Relaxed structures: Hf3S5Se

One point defect at a time was put into Hf3S5Se: S vacancy (site 2 of 5); Se interstitial. The perfect cell has 36 atoms. Its lattice was held, and the atoms relaxed.

Hf3S5Se (P3m1), relaxed in rev-vdW-DF2 (VASP):
{"group": "P3m1", "cell": {"a": 3.633, "c": 17.653}, "sites": [["Hf", "1b", "1/3", "2/3", 0.3399], ["Hf", "1b", "1/3", "2/3", 0.6676], ["Hf", "1b", "1/3", "2/3", 0.9968], ["S", "1a", 0, 0, 0.0786], ["S", "1a", 0, 0, 0.4203], ["S", "1a", 0, 0, 0.7494], ["S", "1c", "2/3", "1/3", 0.5858], ["S", "1c", "2/3", "1/3", 0.915], ["Se", "1c", "2/3", "1/3", 0.2467]]}

A neutral S vacancy (site 2 of 5) in Hf3S5Se (P3m1), 36-atom cell, spin-polarized, relaxed in r2SCAN+D3(BJ) (VASP):
{"group": "P3m1", "cell": {"a": 7.28, "c": 17.766}, "sites": [["Hf", "1b", "1/3", "2/3", 0.0052], ["Hf", "1b", "1/3", "2/3", 0.3309], ["Hf", "1b", "1/3", "2/3", 0.6603], ["Hf", "3d", 0.3333, 0.1666, 0.6605], ["Hf", "3d", 0.3335, 0.1667, 0.3323], ["Hf", "3d", 0.3438, 0.1719, 0.0015], ["S", "1a", 0, 0, 0.4124], ["S", "1c", "2/3", "1/3", 0.2521], ["S", "1c", "2/3", "1/3", 0.5817], ["S", "1c", "2/3", "1/3", 0.9195], ["S", "3d", 0.0012, 0.5006, 0.4119], ["S", "3d", 0.165, 0.3301, 0.9254], ["S", "3d", 0.1659, 0.3319, 0.2512], ["S", "3d", 0.1666, 0.3332, 0.5816], ["S", "3d", 0.5016, 0.0032, 0.0842], ["Se", "1a", 0, 0, 0.7517], ["Se", "3d", 0.0003, 0.5002, 0.7517]]}

A neutral S vacancy (site 2 of 5) in Hf3S5Se (P3m1), 36-atom cell, spin-polarized, relaxed in rev-vdW-DF2 (VASP):
{"group": "P3m1", "cell": {"a": 7.266, "c": 17.653}, "sites": [["Hf", "1b", "1/3", "2/3", 0.0047], ["Hf", "1b", "1/3", "2/3", 0.3308], ["Hf", "1b", "1/3", "2/3", 0.6602], ["Hf", "3d", 0.3333, 0.1666, 0.6604], ["Hf", "3d", 0.3334, 0.1667, 0.3324], ["Hf", "3d", 0.3421, 0.1711, 0.0015], ["S", "1a", 0, 0, 0.4142], ["S", "1c", "2/3", "1/3", 0.2506], ["S", "1c", "2/3", "1/3", 0.5801], ["S", "1c", "2/3", "1/3", 0.9188], ["S", "3d", 0.0014, 0.5007, 0.4137], ["S", "3d", 0.1655, 0.3309, 0.9234], ["S", "3d", 0.1658, 0.3316, 0.2497], ["S", "3d", 0.1667, 0.3333, 0.58], ["S", "3d", 0.5016, 0.0032, 0.0857], ["Se", "1a", 0, 0, 0.7537], ["Se", "3d", 0.0003, 0.5001, 0.7538]]}

A neutral Se interstitial in Hf3S5Se (P3m1), 36-atom cell, relaxed in r2SCAN+D3(BJ) (VASP) (doubtful: the cell, or its vacuum, may be too small for this result):
37
Lattice="7.2804 0 0 -3.6402 6.305 0 0 0 17.766" pbc="T T T"
Hf 3.466 0.158 0.384
Hf 1.524 3.282 0.387
Hf 7.081 0.322 0.496
S 3.507 2.342 1.664
S -0.334 2.398 1.707
S -2.028 5.327 1.674
S 1.682 5.377 1.741
S 1.829 1.108 4.545
S 5.467 1.11 4.555
S 0.007 4.262 4.557
S 3.652 4.258 4.555
Hf 0.011 0.055 5.966
Hf 3.65 0.056 5.97
Hf -1.81 3.209 5.974
Hf 1.832 3.208 5.966
S 0.016 2.154 7.384
S 3.652 2.155 7.388
S -1.807 5.31 7.388
S 1.834 5.308 7.384
S 2 1.004 10.224
S 5.676 0.997 10.213
S 0.204 4.129 10.217
S 3.83 4.148 10.24
Hf -1.619 3.092 11.616
Hf 2.019 3.093 11.64
Hf -3.441 6.247 11.634
Hf 0.201 6.248 11.571
Se 3.852 2.019 13.21
Se -1.59 5.199 13.203
Se 1.995 5.207 13.229
Se 0.196 2.042 13.266
Se 4.036 5.237 16.043
S 3.027 3.298 16.118
S -0.098 4.424 16.626
S 5.295 1.122 16.661
S 1.63 1.173 16.756
Hf 5.081 3.409 17.69

A neutral Se interstitial in Hf3S5Se (P3m1), 36-atom cell, relaxed in rev-vdW-DF2 (VASP) (doubtful: the cell, or its vacuum, may be too small for this result):
37
Lattice="7.2665 0 0 -3.6332 6.293 0 0 0 17.6529" pbc="T T T"
Hf 3.466 0.156 0.385
Hf 1.531 3.285 0.378
Hf 7.075 0.325 0.521
S 3.507 2.341 1.681
S -0.328 2.408 1.728
S -2.012 5.311 1.698
S 1.677 5.365 1.769
S 1.826 1.108 4.487
S 5.456 1.111 4.499
S 0.006 4.255 4.502
S 3.646 4.251 4.499
Hf 0.011 0.056 5.928
Hf 3.643 0.058 5.933
Hf -1.807 3.205 5.941
Hf 1.829 3.204 5.928
S 0.017 2.151 7.367
S 3.645 2.152 7.372
S -1.804 5.303 7.371
S 1.831 5.3 7.366
S 1.986 1.006 10.125
S 5.664 0.998 10.113
S 0.199 4.119 10.116
S 3.817 4.144 10.144
Hf -1.621 3.088 11.534
Hf 0.195 6.238 11.479
Hf 2.01 3.09 11.562
Hf -3.44 6.237 11.557
Se -1.588 5.191 13.147
Se 0.189 2.041 13.217
Se 3.842 2.012 13.15
Se 1.98 5.201 13.175
Se 4.023 5.225 15.924
S 3.022 3.25 15.983
S 5.298 1.111 16.534
S -0.09 4.423 16.488
S 1.622 1.156 16.627
Hf 5.074 3.399 17.581
